Relaxed structures: Mg3Zn5O8

In Mg3Zn5O8, one O atom in 16 (site 2 of 8) was replaced by N or F. All runs used one cell of 32 atoms, in which the atoms and the lattice relaxed.

Mg3Zn5O8 (Pm), relaxed in PBEsol (VASP):
{"group": "Pm", "cell": {"a": 7.639, "b": 3.261, "c": 7.64, "beta": 94.74}, "sites": [["Mg", "1a", 0.1606, 0, 0.8328], ["Mg", "1a", 0.5832, 0, 0.914], ["Mg", "1b", 0.4145, 0.5, 0.5787], ["O", "1a", 0.2769, 0, 0.6114], ["O", "1a", 0.356, 0, 0.0203], ["O", "1a", 0.7742, 0, 0.1054], ["O", "1a", 0.8586, 0, 0.5262], ["O", "1b", 0.0229, 0.5, 0.8584], ["O", "1b", 0.1103, 0.5, 0.2769], ["O", "1b", 0.526, 0.5, 0.3557], ["O", "1b", 0.6028, 0.5, 0.773], ["Zn", "1a", 0.0856, 0, 0.4195], ["Zn", "1a", 0.6685, 0, 0.3317], ["Zn", "1b", 0.3348, 0.5, 0.1629], ["Zn", "1b", 0.8292, 0.5, 0.6687], ["Zn", "1b", 0.9173, 0.5, 0.0855]]}

Mg3Zn5O8 (Pm), relaxed in r2SCAN+rVV10 (VASP):
{"group": "Pm", "cell": {"a": 7.615, "b": 3.25, "c": 7.616, "beta": 94.86}, "sites": [["Mg", "1a", 0.4146, 0, 0.5798], ["Mg", "1b", 0.1617, 0.5, 0.8325], ["Mg", "1b", 0.5822, 0.5, 0.9136], ["O", "1a", 0.0246, 0, 0.8581], ["O", "1a", 0.1098, 0, 0.2763], ["O", "1a", 0.5254, 0, 0.3576], ["O", "1a", 0.6029, 0, 0.7737], ["O", "1b", 0.2776, 0.5, 0.6118], ["O", "1b", 0.3564, 0.5, 0.0202], ["O", "1b", 0.7728, 0.5, 0.1047], ["O", "1b", 0.859, 0.5, 0.5262], ["Zn", "1a", 0.3347, 0, 0.1634], ["Zn", "1a", 0.8293, 0, 0.6685], ["Zn", "1a", 0.9164, 0, 0.0842], ["Zn", "1b", 0.0855, 0.5, 0.419], ["Zn", "1b", 0.6682, 0.5, 0.3319]]}

N substituting for O (site 2 of 8) in Mg3Zn5O8 (Pm), 1 in 16, spin-polarized, relaxed in PBEsol (VASP):
32
Lattice="0 -6.5085 0 7.6733 0 -0.0534 -0.5987 3.2542 7.594" pbc="T T T"
Zn 6.959 -1.627 0.529
Zn 6.944 -4.881 0.573
O 3.554 -3.269 1.052
O 3.554 0.014 1.052
Zn 2.429 -4.881 1.279
Zn 2.461 -1.627 1.284
O 6.736 -3.249 1.668
O 6.736 -0.005 1.668
Zn 4.944 -3.255 2.477
Zn 4.944 0.001 2.477
O 1.517 -4.881 3.013
O 1.517 -1.627 3
Mg 0.426 -3.252 3.159
Mg 0.426 -0.002 3.159
O 4.672 -4.881 3.569
O 4.658 -1.627 3.563
Mg 2.887 -1.627 4.425
Mg 2.896 1.627 4.443
O 7.131 -3.252 4.828
O 7.131 -0.002 4.828
Zn 6.021 -1.627 5.013
Zn 6.023 1.627 5.046
O 2.525 -3.243 5.473
O 2.525 -0.011 5.473
Mg 0.772 -3.253 6.368
Mg 0.772 -0.001 6.368
O 4.984 -1.627 6.713
N 5.006 1.627 6.712
Zn 3.909 -3.3 6.905
Zn 3.909 0.046 6.905
O 0.479 -1.627 7.42
O 0.523 1.627 7.429

F substituting for O (site 2 of 8) in Mg3Zn5O8 (Pm), 1 in 16, relaxed in PBEsol (VASP):
32
Lattice="0 -6.5554 0 7.6949 0 -0.0305 -0.5771 3.2777 7.6758" pbc="T T T"
Zn 7.003 -4.917 0.611
Zn 7.116 -1.639 0.753
O 3.56 -3.279 1.081
O 3.56 0.002 1.081
Zn 2.429 -4.917 1.319
Zn 2.46 -1.639 1.286
O 6.756 -3.288 1.723
O 6.756 0.01 1.723
Zn 4.942 -3.273 2.522
Zn 4.942 -0.004 2.522
O 1.509 -1.639 3.021
O 1.516 -4.917 3.062
Mg 0.433 -3.279 3.201
Mg 0.433 0.001 3.201
O 4.677 -4.917 3.633
O 4.678 -1.639 3.617
Mg 2.891 -1.639 4.444
Mg 2.898 1.639 4.481
O 7.178 -3.269 4.914
O 7.178 -0.009 4.914
Zn 6.142 1.639 4.918
Zn 6.045 -1.639 5.054
O 2.57 -3.273 5.533
O 2.57 -0.005 5.533
Mg 0.79 -3.271 6.435
Mg 0.79 -0.007 6.435
O 5.082 -1.639 6.806
F 5.054 1.639 6.806
Zn 3.84 -3.141 7.017
Zn 3.84 -0.137 7.017
O 0.536 -1.639 7.5
O 0.524 1.639 7.479

F substituting for O (site 2 of 8) in Mg3Zn5O8 (Pm), 1 in 16, relaxed in r2SCAN+rVV10 (VASP):
32
Lattice="0 -6.5287 0 7.6728 0 -0.0353 -0.5804 3.2643 7.6497" pbc="T T T"
Zn 6.985 -4.897 0.601
Zn 7.099 -1.632 0.747
O 3.55 -3.268 1.075
O 3.55 0.003 1.075
Zn 2.418 -4.897 1.311
Zn 2.454 -1.632 1.277
O 6.745 -3.276 1.723
O 6.745 0.012 1.723
Zn 4.93 -3.261 2.512
Zn 4.93 -0.003 2.512
O 1.498 -1.632 3.008
O 1.506 -4.896 3.051
Mg 0.433 -3.266 3.197
Mg 0.433 0.001 3.197
O 4.651 -4.896 3.628
O 4.648 -1.632 3.605
Mg 2.872 -1.632 4.426
Mg 2.879 1.632 4.461
O 7.156 -3.255 4.89
O 7.156 -0.009 4.89
Zn 6.116 1.632 4.911
Zn 6.019 -1.632 5.035
O 2.556 -3.26 5.507
O 2.556 -0.005 5.507
Mg 0.786 -3.258 6.404
Mg 0.786 -0.007 6.404
O 5.059 -1.632 6.78
F 5.041 1.632 6.786
Zn 3.828 -3.137 6.989
Zn 3.828 -0.127 6.989
O 0.52 1.632 7.441
O 0.532 -1.632 7.459
